Relaxed structures: Sc2TiNbGe2

Biaxial strain was applied to Sc2TiNbGe2 in the (001) plane. Positive strain is tensile. The atoms and the rest of the lattice relaxed, so that the only stress is the imposed one.

Sc2TiNbGe2 (P-4m2), relaxed in PBEsol (VASP):
{"group": "P-4m2", "cell": {"a": 3.862, "c": 7.316}, "sites": [["Ge", "2g", 0, 0.5, 0.7351], ["Nb", "1b", 0.5, 0.5, 0], ["Sc", "2g", 0, 0.5, 0.3478], ["Ti", "1a", 0, 0, 0]]}

Sc2TiNbGe2 (P-4m2), -3% biaxial strain in the (001) plane, relaxed in r2SCAN (VASP):
{"group": "P-4m2", "cell": {"a": 3.795, "c": 7.486}, "sites": [["Ge", "2g", 0, 0.5, 0.7347], ["Nb", "1b", 0.5, 0.5, 0], ["Sc", "2g", 0, 0.5, 0.3505], ["Ti", "1a", 0, 0, 0]]}

Sc2TiNbGe2 (P-4m2), -3% biaxial strain in the (001) plane, relaxed in PBEsol (VASP):
{"group": "P-4m2", "cell": {"a": 3.747, "c": 7.451}, "sites": [["Ge", "2g", 0, 0.5, 0.7349], ["Nb", "1b", 0.5, 0.5, 0], ["Sc", "2g", 0, 0.5, 0.3534], ["Ti", "1a", 0, 0, 0]]}

Sc2TiNbGe2 (P-4m2), -1.5% biaxial strain in the (001) plane, relaxed in r2SCAN (VASP):
{"group": "P-4m2", "cell": {"a": 3.854, "c": 7.417}, "sites": [["Ge", "2g", 0, 0.5, 0.7348], ["Nb", "1b", 0.5, 0.5, 0], ["Sc", "2g", 0, 0.5, 0.3478], ["Ti", "1a", 0, 0, 0]]}

Sc2TiNbGe2 (P-4m2), -1.5% biaxial strain in the (001) plane, relaxed in PBEsol (VASP):
{"group": "P-4m2", "cell": {"a": 3.804, "c": 7.384}, "sites": [["Ge", "2g", 0, 0.5, 0.7348], ["Nb", "1b", 0.5, 0.5, 0], ["Sc", "2g", 0, 0.5, 0.3505], ["Ti", "1a", 0, 0, 0]]}

Sc2TiNbGe2 (P-4m2), +1.5% biaxial strain in the (001) plane, relaxed in r2SCAN (VASP):
{"group": "P-4m2", "cell": {"a": 3.971, "c": 7.292}, "sites": [["Ge", "2g", 0, 0.5, 0.7356], ["Nb", "1b", 0.5, 0.5, 0], ["Sc", "2g", 0, 0.5, 0.3438], ["Ti", "1a", 0, 0, 0]]}

Sc2TiNbGe2 (P-4m2), +1.5% biaxial strain in the (001) plane, relaxed in PBEsol (VASP):
{"group": "P-4m2", "cell": {"a": 3.92, "c": 7.25}, "sites": [["Ge", "2g", 0, 0.5, 0.7357], ["Nb", "1b", 0.5, 0.5, 0], ["Sc", "2g", 0, 0.5, 0.3454], ["Ti", "1a", 0, 0, 0]]}

Sc2TiNbGe2 (P-4m2), +3% biaxial strain in the (001) plane, relaxed in r2SCAN (VASP):
{"group": "P-4m2", "cell": {"a": 4.03, "c": 7.234}, "sites": [["Ge", "2g", 0, 0.5, 0.7361], ["Nb", "1b", 0.5, 0.5, 0], ["Sc", "2g", 0, 0.5, 0.3422], ["Ti", "1a", 0, 0, 0]]}

Sc2TiNbGe2 (P-4m2), +3% biaxial strain in the (001) plane, relaxed in PBEsol (VASP):
{"group": "P-4m2", "cell": {"a": 3.978, "c": 7.189}, "sites": [["Ge", "2g", 0, 0.5, 0.7364], ["Nb", "1b", 0.5, 0.5, 0], ["Sc", "2g", 0, 0.5, 0.3434], ["Ti", "1a", 0, 0, 0]]}

Sc2TiNbGe2 (P-4m2), +3% biaxial strain in the (001) plane, other dimensions held, relaxed in r2SCAN (VASP):
{"group": "P-4m2", "cell": {"a": 4.03, "c": 7.352}, "sites": [["Ge", "2g", 0, 0.5, 0.7371], ["Nb", "1b", 0.5, 0.5, 0], ["Sc", "2g", 0, 0.5, 0.3419], ["Ti", "1a", 0, 0, 0]]}

Sc2TiNbGe2 (P-4m2), +3% biaxial strain in the (001) plane, other dimensions held, relaxed in PBEsol (VASP):
{"group": "P-4m2", "cell": {"a": 3.978, "c": 7.316}, "sites": [["Ge", "2g", 0, 0.5, 0.7377], ["Nb", "1b", 0.5, 0.5, 0], ["Sc", "2g", 0, 0.5, 0.3434], ["Ti", "1a", 0, 0, 0]]}
